Relaxed structures: KScTi2O6

In KScTi2O6, every Ti atom was replaced by Zr, Sn or Hf. Each began in the structure of KScTi2O6, and the atoms and the lattice relaxed within its symmetry.

KScTi2O6 (Pmm2), unstable to distortion according to a learned potential, relaxed in r2SCAN (VASP):
{"group": "Pmm2", "cell": {"a": 3.445, "b": 7.504, "c": 4.826}, "sites": [["K", "1d", 0.5, 0.5, 0.3793], ["O", "1a", 0, 0, 0.0219], ["O", "1b", 0, 0.5, 0.8348], ["O", "2g", 0, 0.1816, 0.5031], ["O", "2h", 0.5, 0.2418, 0.0241], ["Sc", "1c", 0.5, 0, 0.2748], ["Ti", "2g", 0, 0.2469, 0.8574]]}

KScTi2O6 (Pmm2), unstable to distortion according to a learned potential, relaxed in LAK (VASP):
{"group": "Pmm2", "cell": {"a": 3.449, "b": 7.549, "c": 4.888}, "sites": [["K", "1d", 0.5, 0.5, 0.3791], ["O", "1a", 0, 0, 0.0222], ["O", "1b", 0, 0.5, 0.8266], ["O", "2g", 0, 0.1798, 0.5033], ["O", "2h", 0.5, 0.2434, 0.0268], ["Sc", "1c", 0.5, 0, 0.2789], ["Ti", "2g", 0, 0.2469, 0.8565]]}

KScZr2O6 (Pmm2), unstable to distortion according to a learned potential, relaxed in r2SCAN (VASP):
{"group": "Pmm2", "cell": {"a": 3.618, "b": 7.947, "c": 5.005}, "sites": [["K", "1d", 0.5, 0.5, 0.3664], ["O", "1a", 0, 0, 0.0311], ["O", "1b", 0, 0.5, 0.8317], ["O", "2g", 0, 0.1752, 0.4883], ["O", "2h", 0.5, 0.2341, 0.0425], ["Sc", "1c", 0.5, 0, 0.2705], ["Zr", "2g", 0, 0.2432, 0.8594]]}

KScZr2O6 (Pmm2), unstable to distortion according to a learned potential, relaxed in LAK (VASP):
{"group": "Pmm2", "cell": {"a": 3.615, "b": 7.993, "c": 5.058}, "sites": [["K", "1d", 0.5, 0.5, 0.3682], ["O", "1a", 0, 0, 0.0323], ["O", "1b", 0, 0.5, 0.8181], ["O", "2g", 0, 0.1729, 0.4918], ["O", "2h", 0.5, 0.2367, 0.0445], ["Sc", "1c", 0.5, 0, 0.2728], ["Zr", "2g", 0, 0.244, 0.858]]}

KScSn2O6 (Pmm2), relaxed in r2SCAN (VASP):
{"group": "Pmm2", "cell": {"a": 3.419, "b": 7.742, "c": 5.14}, "sites": [["K", "1d", 0.5, 0.5, 0.3812], ["O", "1a", 0, 0, 0.0264], ["O", "1b", 0, 0.5, 0.7801], ["O", "2g", 0, 0.1701, 0.4872], ["O", "2h", 0.5, 0.2498, 0.0549], ["Sc", "1c", 0.5, 0, 0.3005], ["Sn", "2g", 0, 0.2449, 0.8538]]}

KScSn2O6 (Pmm2), relaxed in PBEsol (VASP):
{"group": "Pmm2", "cell": {"a": 3.402, "b": 7.733, "c": 5.136}, "sites": [["K", "1d", 0.5, 0.5, 0.3811], ["O", "1a", 0, 0, 0.0296], ["O", "1b", 0, 0.5, 0.7729], ["O", "2g", 0, 0.169, 0.4855], ["O", "2h", 0.5, 0.2503, 0.059], ["Sc", "1c", 0.5, 0, 0.3018], ["Sn", "2g", 0, 0.2447, 0.8528]]}

KScSn2O6 (Pmm2), relaxed in LAK (VASP):
{"group": "Pmm2", "cell": {"a": 3.442, "b": 7.763, "c": 5.158}, "sites": [["K", "1d", 0.5, 0.5, 0.3803], ["O", "1a", 0, 0, 0.0275], ["O", "1b", 0, 0.5, 0.7802], ["O", "2g", 0, 0.1707, 0.4895], ["O", "2h", 0.5, 0.2496, 0.0517], ["Sc", "1c", 0.5, 0, 0.3], ["Sn", "2g", 0, 0.2455, 0.8548]]}

KScHf2O6 (Pmm2), unstable to distortion according to a learned potential, relaxed in r2SCAN (VASP):
{"group": "Pmm2", "cell": {"a": 3.594, "b": 7.858, "c": 4.956}, "sites": [["Hf", "2g", 0, 0.2437, 0.8611], ["K", "1d", 0.5, 0.5, 0.3703], ["O", "1a", 0, 0, 0.0268], ["O", "1b", 0, 0.5, 0.8339], ["O", "2g", 0, 0.1768, 0.4877], ["O", "2h", 0.5, 0.2358, 0.0382], ["Sc", "1c", 0.5, 0, 0.275]]}

KScHf2O6 (Pmm2), unstable to distortion according to a learned potential, relaxed in PBEsol (VASP):
{"group": "Pmm2", "cell": {"a": 3.564, "b": 7.837, "c": 4.954}, "sites": [["Hf", "2g", 0, 0.2433, 0.8599], ["K", "1d", 0.5, 0.5, 0.3709], ["O", "1a", 0, 0, 0.0272], ["O", "1b", 0, 0.5, 0.8279], ["O", "2g", 0, 0.1745, 0.4869], ["O", "2h", 0.5, 0.2369, 0.0422], ["Sc", "1c", 0.5, 0, 0.276]]}

KScHf2O6 (Pmm2), unstable to distortion according to a learned potential, relaxed in LAK (VASP):
{"group": "Pmm2", "cell": {"a": 3.602, "b": 7.896, "c": 5.005}, "sites": [["Hf", "2g", 0, 0.2444, 0.8605], ["K", "1d", 0.5, 0.5, 0.3713], ["O", "1a", 0, 0, 0.0279], ["O", "1b", 0, 0.5, 0.8258], ["O", "2g", 0, 0.1758, 0.4905], ["O", "2h", 0.5, 0.2374, 0.0386], ["Sc", "1c", 0.5, 0, 0.2756]]}

KScHf2O6 (Pmm2), held on the lattice of KScTi2O6, relaxed in r2SCAN (VASP):
{"group": "Pmm2", "cell": {"a": 3.446, "b": 7.504, "c": 4.826}, "sites": [["Hf", "2g", 0, 0.2439, 0.8588], ["K", "1d", 0.5, 0.5, 0.3839], ["O", "1a", 0, 0, 0.0255], ["O", "1b", 0, 0.5, 0.7975], ["O", "2g", 0, 0.1734, 0.4774], ["O", "2h", 0.5, 0.2478, 0.0531], ["Sc", "1c", 0.5, 0, 0.2945]]}

KScHf2O6 (Pmm2), held on the lattice of KScTi2O6, relaxed in PBEsol (VASP):
{"group": "Pmm2", "cell": {"a": 3.423, "b": 7.475, "c": 4.808}, "sites": [["Hf", "2g", 0, 0.2436, 0.858], ["K", "1d", 0.5, 0.5, 0.3844], ["O", "1a", 0, 0, 0.0268], ["O", "1b", 0, 0.5, 0.7926], ["O", "2g", 0, 0.172, 0.4758], ["O", "2h", 0.5, 0.2488, 0.0566], ["Sc", "1c", 0.5, 0, 0.2953]]}

KScHf2O6 (Pmm2), held on the lattice of KScTi2O6, relaxed in LAK (VASP):
{"group": "Pmm2", "cell": {"a": 3.449, "b": 7.549, "c": 4.887}, "sites": [["Hf", "2g", 0, 0.2448, 0.8584], ["K", "1d", 0.5, 0.5, 0.3826], ["O", "1a", 0, 0, 0.0256], ["O", "1b", 0, 0.5, 0.7903], ["O", "2g", 0, 0.1723, 0.4811], ["O", "2h", 0.5, 0.2493, 0.0532], ["Sc", "1c", 0.5, 0, 0.2961]]}
